UO2H2 (R-3m)

This crystal was built from UO2F2 (R-3m) by replacing F by H.

How was it computed?
The geometry is from r2SCAN+D3(BJ) (our DFT code, 500 eV cutoff) under symmetry constraints. Single-point runs followed with the hybrid HSE06+D3(BJ) (our DFT code). Values from rVV10 (our DFT code) and the machine-learned potential SevenNet-l3i5+D3(BJ) follow a separate relaxation.

Computing times, on virtual CPUs of a shared AMD EPYC server
Method | k-points | One run
r2SCAN+D3(BJ) (our DFT code) | 7×7×7 | 21 s on 1 CPU
rVV10 (our DFT code) | 7×7×7 | 10 s on 1 CPU
r2SCAN (VASP) | 7×7×7 | not given
TASK (VASP) | 7×7×7 | not given
DD-RSH-CAM (VASP) | 4×4×4 | not given
HSE06+D3(BJ) (our DFT code) | 4×4×4 | 59 s on 1 CPU
HSE06+BSE (VASP) | 7×7×7 | not given
SevenNet-l3i5+D3(BJ) | n/a | under 1 s on 1 CPU
One run is the wall time to compute the 5-atom cell from scratch, at fixed geometry with those k-points, plus any analysis of its bands, orbitals and charges, which differs between methods. One run of DD-RSH-CAM (VASP) leaves out the run for its permittivity. Semilocal runs correct the energies, forces and stresses of HSE06+D3(BJ) (our DFT code) for a coarse k-mesh, and a single run's time leaves them out. The time of a method with +BSE in its name includes its semilocal bands and screening, but not the run whose gap it borrows.

Spin-orbit coupling is left out of the properties listed below, though it is strong in a 5f shell. Spin-orbit coupling splits 5f bands by about 1 eV, so the gaps, masses and densities of states of a method without it are rough. The HSE06+D3(BJ) k-mesh is coarse, which can put its gap about 0.05 eV off.

Where are the atoms?
Trigonal, R-3m (No. 166, hexagonal axes), with a = 3.938 Å, c = 16.516 Å
O 6c (0, 0, 0.1057)
H 6c (0, 0, 0.3334)
U 3a (0, 0, 0)

U has 6 H at 2.27 and 2 O at 1.75 Å.

What does the calculation predict?
Property | r2SCAN+D3(BJ) | HSE06+D3(BJ) | rVV10 | SevenNet-l3i5+D3(BJ)
Band gap (eV) | 2.42 | 3.74 | 2.02 | n/a
Formation energy (eV/atom) | −1.592 | n/a | −1.587 | −1.290
Volume per atom (Å³) | 14.78 | n/a | 14.86 | 15.95
Bulk modulus (GPa) | n/a | n/a | 31 | 35
Harmonic-mean electron mass (m_e) | 3.074 | 2.185 | 3.293 | n/a
Harmonic-mean hole mass (m_e) | 0.77 | n/a | n/a | n/a

In r2SCAN+D3(BJ) the gap is indirect; the conduction edge is mainly U f. The hybrid DD-RSH-CAM in the program VASP disagrees on the band gap, giving 5.43 eV.

What is known of its stability?
At 0 K, rVV10 finds no imaginary vibration at the zone centre.